Relaxed structures: Ba6Bi3O2

One point defect at a time was put into Ba6Bi3O2: O vacancy; O interstitial. The perfect cell has 33 atoms. Its lattice was held, and the atoms relaxed.

A neutral O vacancy in Ba6Bi3O2 (I4/mmm), 33-atom cell, relaxed in r2SCAN:
{"group": "Fmm2", "cell": {"a": 7.555, "b": 22.664, "c": 28.551}, "sites": [["Ba", "4a", 0, 0, 0.3068], ["Ba", "4a", 0, 0, 0.7077], ["Ba", "8b", 0.25, 0.25, 0.0847], ["Ba", "8b", 0.25, 0.25, 0.4147], ["Ba", "8c", 0, 0.1672, 0.1969], ["Ba", "8c", 0, 0.1678, 0.8066], ["Ba", "16e", 0.2312, 0.091, 0.0833], ["Ba", "16e", 0.2496, 0.0835, 0.4146], ["Bi", "4a", 0, 0, 0.0007], ["Bi", "4a", 0, 0, 0.1719], ["Bi", "4a", 0, 0, 0.8261], ["Bi", "8c", 0, 0.1606, 0.6732], ["Bi", "8c", 0, 0.1661, 0.5005], ["Bi", "8c", 0, 0.1666, 0.3238], ["O", "4a", 0, 0, 0.3947], ["O", "8c", 0, 0.1667, 0.1018], ["O", "8c", 0, 0.1667, 0.895]]}

A neutral O vacancy in Ba6Bi3O2 (I4/mmm), 33-atom cell, relaxed in PBEsol:
{"group": "Fmm2", "cell": {"a": 7.44, "b": 22.32, "c": 28.18}, "sites": [["Ba", "4a", 0, 0, 0.3063], ["Ba", "4a", 0, 0, 0.7074], ["Ba", "8b", 0.25, 0.25, 0.0848], ["Ba", "8b", 0.25, 0.25, 0.4146], ["Ba", "8c", 0, 0.1674, 0.1971], ["Ba", "8c", 0, 0.1679, 0.8062], ["Ba", "16e", 0.232, 0.0905, 0.0835], ["Ba", "16e", 0.2495, 0.0835, 0.4145], ["Bi", "4a", 0, 0, 0.0007], ["Bi", "4a", 0, 0, 0.172], ["Bi", "4a", 0, 0, 0.8261], ["Bi", "8c", 0, 0.1609, 0.6733], ["Bi", "8c", 0, 0.1661, 0.5005], ["Bi", "8c", 0, 0.1666, 0.324], ["O", "4a", 0, 0, 0.3943], ["O", "8c", 0, 0.1666, 0.1024], ["O", "8c", 0, 0.1667, 0.8946]]}

A neutral O interstitial in Ba6Bi3O2 (I4/mmm), 33-atom cell, relaxed in r2SCAN:
34
Lattice="5.3419 5.3419 0 5.3419 -10.6837 0 -2.6709 -2.6709 -14.2754" pbc="T T T"
Ba 2.781 -10.725 -12.108
Ba -0.064 -2.539 -12.108
Ba 2.659 -5.239 -11.825
Ba 5.423 -2.661 -11.825
Ba 5.296 -7.923 -11.68
Ba 2.739 -0.024 -11.681
O 5.335 -10.669 -11.285
O 0.032 -5.285 -11.283
O 5.376 -5.288 -11.282
Bi 2.687 -7.959 -9.257
Bi 8.036 -7.968 -9.287
Bi 2.702 -2.633 -9.257
Ba 5.292 -10.712 -8.762
Ba 5.433 -5.251 -8.754
Ba 5.411 0.114 -8.754
Ba 7.963 -8.041 -5.514
Ba 2.762 -7.922 -5.521
Ba 2.74 -2.557 -5.521
Bi 5.365 -10.639 -4.988
Bi 5.358 -5.288 -5.018
Bi 5.373 0.038 -5.018
O 8.006 -7.998 -2.99
O 2.703 -2.615 -2.993
O 8.047 -2.617 -2.993
Ba 7.967 -5.252 -2.596
Ba 5.41 2.647 -2.594
Ba 2.752 -5.332 -2.45
Ba 5.33 -2.568 -2.451
Ba 5.452 -8.054 -2.168
Ba 2.607 0.132 -2.168
O 6.596 -9.409 0
Bi 10.4 -5.6 0
Bi 5.42 -5.201 0
Bi 5.461 0.099 0

A neutral O interstitial in Ba6Bi3O2 (I4/mmm), 33-atom cell, relaxed in PBEsol:
34
Lattice="5.2609 5.2609 0 5.2609 -10.5217 0 -2.6304 -2.6304 -14.09" pbc="T T T"
Ba 2.727 -10.57 -11.95
Ba -0.07 -2.512 -11.95
Ba 2.635 -5.153 -11.664
Ba 5.347 -2.605 -11.665
Ba 5.212 -7.812 -11.515
Ba 2.688 -0.027 -11.516
O 5.251 -10.51 -11.125
O 0.035 -5.201 -11.127
O 5.3 -5.204 -11.126
Bi 7.914 -7.847 -9.172
Bi 2.644 -7.836 -9.141
Bi 2.664 -2.595 -9.141
Ba 5.208 -10.554 -8.635
Ba 5.355 -5.169 -8.629
Ba 5.331 0.115 -8.629
Ba 7.838 -7.923 -5.455
Ba 2.724 -7.8 -5.461
Ba 2.7 -2.515 -5.461
Bi 5.284 -10.478 -4.918
Bi 5.274 -5.205 -4.949
Bi 5.295 0.035 -4.949
O 7.881 -7.88 -2.965
O 2.665 -2.57 -2.963
O 7.93 -2.574 -2.963
Ba 7.842 -5.181 -2.575
Ba 5.319 2.603 -2.574
Ba 2.717 -5.235 -2.425
Ba 5.265 -2.522 -2.426
Ba 5.357 -7.939 -2.14
Ba 2.561 0.118 -2.14
O 6.495 -9.266 0
Bi 10.218 -5.541 0
Bi 5.354 -5.11 0
Bi 5.39 0.114 0
